Tetragonal YCo9Si2 from first principles

The starting structure is Materials Project mp-1191660.

VASP relaxed the atoms and the lattice in PBE, with PBE PAW potentials (Si, Co, Y_sv), a 520 eV cutoff, Gaussian smearing of 0.1 eV and 5×5×5 k-points along the computed cell's own vectors. The spins are collinear and spin–orbit coupling is left out, so no moment has an orbital part. An atom's moment is the part within a sphere round it, so the atoms' moments needn't add up to the cell's. In a test, such moments on V to Ni lay typically 0.2 to 0.4 μB from measured ordered moments.

Computing times, on virtual CPUs of a shared server
Method | k-points | Work | Runs | Total CPU time
PBE (VASP) | 5×5×5 | 1 cell of 24 atoms, relaxed | 2 | 1.8 h
A total includes any relaxation, mostly from another method's geometry, and further runs for band edges, spin states, other properties or references, whose cells and meshes can differ.

The PBE formation energy is against the pure elements, each relaxed by the same method, and has no fitted corrections. In a test on known compounds, such values lay typically 0.05 eV per atom from measured enthalpies, and over 0.18 in one case of ten. It doesn't show whether the crystal is stable against other compounds.

The crystal is tetragonal, I41/amd (No. 141, origin choice 1), with a = 9.645 Å, c = 6.269 Å. These and the sites are of the conventional cell, and the computed one has 24 atoms.

Element | Site | Position | Spin moment in PBE (μB)
Si | 8c | 0, 1/4, 0.1250 | −0.06
Co | 4a | 0, 0, 0 | 0.97
Co | 32i | 0.2059, 0.1234, 0.1913 | 1.12
Y | 4b | 0, 0, 1/2 | −0.19

Property | Method and value
Net spin moment of the 24-atom cell | PBE gives 18.65 μB
Formation energy | PBE gives −0.317 eV/atom
Volume | PBE gives 12.15 Å³ per atom

In PBE the state given has parallel spins, and no gap or one of under 0.1 eV. Its spins started with sizes of 2.5 μB on Co. The crystal was relaxed from a start with parallel spins. No other order was tried, so the true one is left open. The relaxation kept the symmetry of the atoms and their starting spins. Any distortions of under 0.02 Å were then averaged out.